Computed properties of Ti4V4Mn4FeCo3 (I4mm)

Ti4V4Mn4FeCo3 was derived from TiVMnFe (P4mm; itself made from VFe by substitution) by replacing 75% of the Fe by Co in an ordered pattern.

VASP relaxed the cell in PBEsol, with PBE PAW potentials (Ti_sv, V_sv, Mn_pv, Fe, Co), a 500 eV cutoff, Gaussian smearing of 0.1 eV. A copy was also relaxed with the machine-learned potential SevenNet-0.

Computing times, on virtual CPUs of a shared server
Method | k-points | One run
PBEsol (VASP) | 6×6×6 | 4.2 min on 16 CPUs
SevenNet-0 | n/a | under 1 s on 1 CPU
One run is the wall time to compute the 16-atom cell from scratch, at fixed geometry with those k-points, plus any analysis of its bands, orbitals and charges, which differs between methods.

The density of states is a broadened average over interpolated bands, and can be 20% or more from the value at the Fermi level itself. The formation energy's elemental references include antiferromagnetic fcc Mn. Bulk Ti4V4Mn4FeCo3 was computed with parallel spins. At its relaxed geometry under PBEsol, one antiparallel start ends within 15 meV per magnetic atom, so the true order is left open.

data_Ti4V4Mn4FeCo3
_symmetry_space_group_name_H-M 'I4mm'
_symmetry_Int_Tables_number 107
_cell_length_a 5.773
_cell_length_b 5.773
_cell_length_c 11.498
_cell_angle_alpha 90
_cell_angle_beta 90
_cell_angle_gamma 90
loop_
_atom_site_label
_atom_site_fract_x
_atom_site_fract_y
_atom_site_fract_z
Ti1 0.2508 0.2508 0.3757
V1 0.2514 0.2514 0.1221
Mn1 0 0 0.0062
Mn2 0 0.5 0.0061
Mn3 0 0 0.5044
Co1 0 0 0.2463
Co2 0 0.5 0.247
Fe1 0 0 0.7455

At 0 K, SevenNet-0 finds no imaginary vibration in a supercell of 64 atoms.

Formation energy (eV/atom): PBEsol gives −0.325, SevenNet-0 gives −0.345
Spin moment per atom (μB): PBEsol gives 0.10
Volume per atom (Å³): PBEsol gives 11.98, SevenNet-0 gives 12.41
Bulk modulus (GPa): SevenNet-0 gives 230
Density of states within 0.4 eV of E_F (states/eV per atom): PBEsol gives 0.79

It has no band gap in PBEsol.